Relaxed structures: CaZrPb2O6

In CaZrPb2O6, every Zr atom was replaced by Ti or Hf. Each began in the structure of CaZrPb2O6, and the atoms and the lattice relaxed within its symmetry.

CaZrPb2O6 (F-43m), unstable to distortion according to a learned potential, relaxed in PBEsol (VASP):
{"group": "F-43m", "cell": {"a": 8.325}, "sites": [["Ca", "4c", 0.25, 0.25, 0.25], ["O", "24f", 0, 0, 0.2539], ["Pb", "4a", 0, 0, 0], ["Pb", "4d", 0.25, 0.25, 0.75], ["Zr", "4b", 0, 0, 0.5]]}

CaZrPb2O6 (F-43m), unstable to distortion according to a learned potential, relaxed in r2SCAN (VASP):
{"group": "F-43m", "cell": {"a": 8.349}, "sites": [["Ca", "4c", 0.25, 0.25, 0.25], ["O", "24f", 0, 0, 0.2535], ["Pb", "4a", 0, 0, 0], ["Pb", "4d", 0.25, 0.25, 0.75], ["Zr", "4b", 0, 0, 0.5]]}

CaZrPb2O6 (F-43m), unstable to distortion according to a learned potential, relaxed in SCAN (VASP):
{"group": "F-43m", "cell": {"a": 8.347}, "sites": [["Ca", "4c", 0.25, 0.25, 0.25], ["O", "24f", 0, 0, 0.2542], ["Pb", "4a", 0, 0, 0], ["Pb", "4d", 0.25, 0.25, 0.75], ["Zr", "4b", 0, 0, 0.5]]}

CaTiPb2O6 (F-43m), unstable to distortion according to a learned potential, relaxed in PBEsol (VASP):
{"group": "F-43m", "cell": {"a": 8.09}, "sites": [["Ca", "4c", 0.25, 0.25, 0.25], ["O", "24f", 0, 0, 0.2612], ["Pb", "4a", 0, 0, 0], ["Pb", "4d", 0.25, 0.25, 0.75], ["Ti", "4b", 0, 0, 0.5]]}

CaTiPb2O6 (F-43m), unstable to distortion according to a learned potential, relaxed in r2SCAN (VASP):
{"group": "F-43m", "cell": {"a": 8.112}, "sites": [["Ca", "4c", 0.25, 0.25, 0.25], ["O", "24f", 0, 0, 0.2608], ["Pb", "4a", 0, 0, 0], ["Pb", "4d", 0.25, 0.25, 0.75], ["Ti", "4b", 0, 0, 0.5]]}

CaHfPb2O6 (F-43m), unstable to distortion according to a learned potential, relaxed in SCAN (VASP):
{"group": "F-43m", "cell": {"a": 8.297}, "sites": [["Ca", "4c", 0.25, 0.25, 0.25], ["Hf", "4b", 0, 0, 0.5], ["O", "24f", 0, 0, 0.2558], ["Pb", "4a", 0, 0, 0], ["Pb", "4d", 0.25, 0.25, 0.75]]}

CaTiPb2O6 (F-43m), held on the lattice of CaZrPb2O6, relaxed in HSE06 (VASP):
{"group": "F-43m", "cell": {"a": 8.318}, "sites": [["Ca", "4c", 0.25, 0.25, 0.25], ["O", "24f", 0, 0, 0.2611], ["Pb", "4a", 0, 0, 0], ["Pb", "4d", 0.25, 0.25, 0.75], ["Ti", "4b", 0, 0, 0.5]]}

CaTiPb2O6 (F-43m), held on the lattice of CaZrPb2O6, relaxed in PBEsol (VASP):
{"group": "F-43m", "cell": {"a": 8.325}, "sites": [["Ca", "4c", 0.25, 0.25, 0.25], ["O", "24f", 0, 0, 0.2618], ["Pb", "4a", 0, 0, 0], ["Pb", "4d", 0.25, 0.25, 0.75], ["Ti", "4b", 0, 0, 0.5]]}

CaTiPb2O6 (F-43m), held on the lattice of CaZrPb2O6, relaxed in r2SCAN (VASP):
{"group": "F-43m", "cell": {"a": 8.349}, "sites": [["Ca", "4c", 0.25, 0.25, 0.25], ["O", "24f", 0, 0, 0.2614], ["Pb", "4a", 0, 0, 0], ["Pb", "4d", 0.25, 0.25, 0.75], ["Ti", "4b", 0, 0, 0.5]]}
